Computed properties of GdGaO3 (R3c)

This crystal was derived from InGaO3 (R3c; itself made from Ga2O3 by substitution) by replacing In by Gd.

How was it computed?
PBEsol: plane-wave DFT (VASP), gave the structure
SevenNet-0: machine-learned potential, relaxed for itself

Computing times, on virtual CPUs of a shared server
Method | k-points | One run
PBEsol (VASP) | 6×6×6 | 4.9 min on 12 CPUs
SevenNet-0 | n/a | under 1 s on 1 CPU
One run is the wall time to compute the 10-atom cell from scratch, at fixed geometry with those k-points, plus any analysis of its bands, orbitals and charges, which differs between methods.

PBEsol: Without U the 4f levels lie too near the Fermi level. The spins were started parallel, and another order may lie lower.

Where are the atoms?
The crystal is trigonal (R3c). Its primitive cell in extended XYZ format, in Å:
10
Lattice="2.7237 1.5725 4.3777 -2.7237 1.5725 4.3777 0 -3.145 4.3777" pbc="T T T"
O 1.162 1.224 7.519
O -1.641 0.394 7.519
O 0.479 -1.618 7.519
O 1.562 -0.349 9.708
O -1.083 -1.178 9.708
O -0.479 1.527 9.708
Ga 0 0 1.932
Ga 0 0 8.499
Gd 0 0 5.059
Gd 0 0 11.626

Gd has 6 O at 2.26 to 2.50 Å; Ga has 6 O at 1.95 to 2.01 Å.

What does the calculation predict?
Property | Method and value
Band gap (eV) | PBEsol gives 3.18
Formation energy (eV/atom) | PBEsol gives −2.763, SevenNet-0 gives −2.670
Spin moment per atom (μB) | PBEsol gives 1.40
Volume per atom (Å³) | PBEsol gives 11.25, SevenNet-0 gives 11.78
Bulk modulus (GPa) | SevenNet-0 gives 131
Harmonic-mean hole mass (m_e) | PBEsol gives 1.97

In PBEsol the valence edge is mainly O p; the conduction edge is mainly Gd f.

What is known of its stability?
At 0 K, SevenNet-0 finds no imaginary vibration in a supercell of 80 atoms.